Relaxed structures: Cu2HgGeS4

In Cu2HgGeS4, every Ge atom was replaced by Ti or Pb. Each began in the structure of Cu2HgGeS4, and the atoms and the lattice relaxed within its symmetry.

Cu2HgGeS4 (I-42m), relaxed in PBE0 (VASP):
{"group": "I-42m", "cell": {"a": 5.51, "c": 10.573}, "sites": [["Cu", "4d", 0, 0.5, 0.25], ["Ge", "2b", 0, 0, 0.5], ["Hg", "2a", 0, 0, 0], ["S", "8i", 0.2243, 0.2243, 0.6316]]}

Cu2HgGeS4 (I-42m), relaxed in vdW-DF-C09 (SIESTA):
{"group": "I-42m", "cell": {"a": 5.536, "c": 10.463}, "sites": [["Cu", "4d", 0, 0.5, 0.25], ["Ge", "2b", 0, 0, 0.5], ["Hg", "2a", 0, 0, 0], ["S", "8i", 0.2283, 0.2283, 0.6374]]}

Cu2HgTiS4 (I-42m), relaxed in GAM (VASP):
{"group": "I-42m", "cell": {"a": 5.631, "c": 10.916}, "sites": [["Cu", "4d", 0, 0.5, 0.25], ["Hg", "2a", 0, 0, 0], ["S", "8i", 0.2243, 0.2243, 0.6312], ["Ti", "2b", 0, 0, 0.5]]}

Cu2HgTiS4 (I-42m), relaxed in PBE0 (VASP):
{"group": "I-42m", "cell": {"a": 5.514, "c": 10.725}, "sites": [["Cu", "4d", 0, 0.5, 0.25], ["Hg", "2a", 0, 0, 0], ["S", "8i", 0.2279, 0.2279, 0.6324], ["Ti", "2b", 0, 0, 0.5]]}

Cu2HgPbS4 (I-42m), relaxed in GAM (VASP):
{"group": "I-42m", "cell": {"a": 5.795, "c": 11.433}, "sites": [["Cu", "4d", 0, 0.5, 0.25], ["Hg", "2a", 0, 0, 0], ["Pb", "2b", 0, 0, 0.5], ["S", "8i", 0.2483, 0.2483, 0.6436]]}

Cu2HgPbS4 (I-42m), relaxed in r2SCAN+rVV10 (our DFT code):
{"group": "I-42m", "cell": {"a": 5.598, "c": 11.164}, "sites": [["Cu", "4d", 0, 0.5, 0.25], ["Hg", "2a", 0, 0, 0], ["Pb", "2b", 0, 0, 0.5], ["S", "8i", 0.2469, 0.2469, 0.1475]]}

Cu2HgPbS4 (I-42m), relaxed in vdW-DF-C09 (SIESTA):
{"group": "I-42m", "cell": {"a": 5.652, "c": 11.143}, "sites": [["Cu", "4d", 0, 0.5, 0.25], ["Hg", "2a", 0, 0, 0], ["Pb", "2b", 0, 0, 0.5], ["S", "8i", 0.2442, 0.2442, 0.1489]]}

Cu2HgPbS4 (I-42m), held on the lattice of Cu2HgGeS4, relaxed in r2SCAN (our DFT code):
{"group": "I-42m", "cell": {"a": 5.507, "c": 10.495}, "sites": [["Cu", "4d", 0, 0.5, 0.25], ["Hg", "2a", 0, 0, 0], ["Pb", "2b", 0, 0, 0.5], ["S", "8i", 0.248, 0.248, 0.1486]]}

Cu2HgPbS4 (I-42m), held on the lattice of Cu2HgGeS4, relaxed in PBEsol (our DFT code):
{"group": "I-42m", "cell": {"a": 5.457, "c": 10.459}, "sites": [["Cu", "4d", 0, 0.5, 0.25], ["Hg", "2a", 0, 0, 0], ["Pb", "2b", 0, 0, 0.5], ["S", "8i", 0.2461, 0.2461, 0.1496]]}

Cu2HgPbS4 (I-42m), held on the lattice of Cu2HgGeS4, relaxed in GAM (VASP):
{"group": "I-42m", "cell": {"a": 5.641, "c": 10.78}, "sites": [["Cu", "4d", 0, 0.5, 0.25], ["Hg", "2a", 0, 0, 0], ["Pb", "2b", 0, 0, 0.5], ["S", "8i", 0.2481, 0.2481, 0.6453]]}

Cu2HgPbS4 (I-42m), held on the lattice of Cu2HgGeS4, relaxed in r2SCAN+rVV10 (our DFT code):
{"group": "I-42m", "cell": {"a": 5.486, "c": 10.433}, "sites": [["Cu", "4d", 0, 0.5, 0.25], ["Hg", "2a", 0, 0, 0], ["Pb", "2b", 0, 0, 0.5], ["S", "8i", 0.2479, 0.2479, 0.1488]]}
